GdIr4As6 (C2/c)

The starting structure is that of SrPt4As6 (C2/c), with Sr replaced by Gd, and Pt replaced by Ir.

Method
VASP relaxed the atoms and the lattice in PBE+U, with PBE PAW potentials (As, Gd, Ir), a 520 eV cutoff, Gaussian smearing of 0.1 eV, U = 6 eV on Gd f and 5×5×2 k-points along the computed cell's own vectors. The spins are collinear and spin–orbit coupling is left out, so no moment has an orbital part. An atom's moment is the part within a sphere round it, so the atoms' moments needn't add up to the cell's. In a test, a search of spin orders like the one below ended with antiparallel spins for three in four known antiferromagnets, and with parallel ones for seven in eight ferromagnets.

Computing times, on virtual CPUs of a shared server
Method | k-points | Work | Runs | Total CPU time
PBE+U (VASP) | 5×5×2 | 1 cell of 22 atoms, relaxed | 25 | 35 h
A total includes any relaxation, mostly from another method's geometry, and further runs for band edges, spin states, other properties or references, whose cells and meshes can differ.

A machine-learned potential finds that the relaxed structure, once disturbed, distorts and gains about 88 meV per atom or more. The PBE+U formation energy is against the pure elements, each relaxed by the same method, and has no fitted corrections. In a test on known compounds, such values lay typically 0.05 eV per atom from measured enthalpies, and over 0.18 in one case of ten. It doesn't show whether the crystal is stable against other compounds.

Structure
The crystal is monoclinic (C2/c). Its 22-atom cell in POSCAR format:
GdIr4As6
1.0
4.3999 -4.341 -0.008
4.3999 4.341 -0.008
-0.2266 0 11.0698
As Gd Ir
12 2 8
Direct
0.9193 0.8284 0.2989
0.1716 0.0807 0.2011
0.0807 0.1716 0.7011
0.8284 0.9193 0.7989
0.376 0.1271 0.9433
0.8729 0.624 0.5567
0.624 0.8729 0.0567
0.1271 0.376 0.4433
0.1371 0.6342 0.0262
0.3658 0.8629 0.4738
0.6342 0.1371 0.5262
0.8629 0.3658 0.9738
0.3985 0.6015 0.75
0.6015 0.3985 0.25
0.4622 0.0563 0.7306
0.9437 0.5378 0.7694
0.5 0.5 0.5
0.5 0.5 0
0 0 0.5
0 0 0
0.0563 0.4622 0.2306
0.5378 0.9437 0.2694

Spin moments in μB, in the same order of atoms:
PBE+U: 0.00 0.00 0.00 0.00 0.00 0.00 0.00 0.00 0.00 0.00 0.00 0.00 6.89 6.89 −0.03 −0.03 −0.03 −0.03 0.00 0.00 −0.03 −0.03

Results
Property | Method and value
Net spin moment of the 22-atom cell | PBE+U gives 14.12 μB
Formation energy | PBE+U gives −0.393 eV/atom
Volume | PBE+U gives 19.22 Å³ per atom

In PBE+U the state given has parallel spins, and no gap or one of under 0.1 eV. Its spins started with sizes of 7 μB on Gd. The crystal was first relaxed from a start with parallel spins, and one other pattern of signs was then tried at that geometry. The first state is the one given. The other had antiparallel spins that cancel, and lay within 1 meV per atom of Gd of it, above or below. So small a difference leaves the true order open. The relaxation kept the symmetry of the atoms and their starting spins. Any distortions of under 0.02 Å were then averaged out.